Ti3Cu2Al4 (C2/m)

The starting structure is a calculated one from the Alexandria database (agm005597817).

Method
The geometry is from r2SCAN (VASP, 500 eV cutoff) under symmetry constraints. Single-point runs followed with the hybrid HSE06 (VASP). Values from PBEsol (VASP) and the machine-learned potential PET-OMAD-S follow a separate relaxation.

Computing times, on virtual CPUs of a shared AMD EPYC server
Method | k-points | One run
r2SCAN (VASP) | 9×9×5 | not given
r2SCAN (GPAW) | 9×9×5 | 7.7 min on 8 CPUs
PBEsol (VASP) | 9×9×5 | not given
HSE06 (VASP) | 8×8×6 | not given
PET-OMAD-S | n/a | under 1 s on 1 CPU
One run is the wall time to compute the 9-atom cell from scratch, at fixed geometry with those k-points, plus any analysis of its bands, orbitals and charges, which differs between methods. HSE06 (VASP) takes its exact exchange from every second k-point along each axis.

HSE06 tends to make a metal's bands too wide and its moments too large, so a GGA is often nearer to measurement. The density of states is a broadened average over interpolated bands, and can be 20% or more from the value at the Fermi level itself.

Properties
Formation energy (eV/atom): r2SCAN gives −0.386, PBEsol gives −0.352, PET-OMAD-S gives −0.336
Volume per atom (Å³): r2SCAN gives 14.99, PBEsol gives 14.82, PET-OMAD-S gives 14.83
Bulk modulus (GPa): PET-OMAD-S gives 112
Density of states at E_F (states/eV per atom): r2SCAN gives 0.55, HSE06 gives 0.38, PBEsol gives 0.63

It has no band gap in r2SCAN, and the states at the Fermi level are mainly Ti d. It has none in HSE06 either. The force field EAM has no result, as it relaxes the crystal to another structure.

Stability
At 0 K, PET-OMAD-S finds no imaginary vibration in a supercell of 72 atoms.

Structure
The crystal is monoclinic (C2/m). Its primitive cell in POSCAR format:
Ti3Cu2Al4
1.0
4.6633 -2.1239 0.0122
4.6633 2.1239 0.0122
-4.0229 0 6.7992
Al Ti Cu
4 3 2
Direct
0.0735 0.0735 0.3989
0.9265 0.9265 0.6011
0.2878 0.2878 0.9437
0.7122 0.7122 0.0563
0 0 0
0.3398 0.3398 0.3273
0.6602 0.6602 0.6727
0.3892 0.3892 0.7203
0.6108 0.6108 0.2797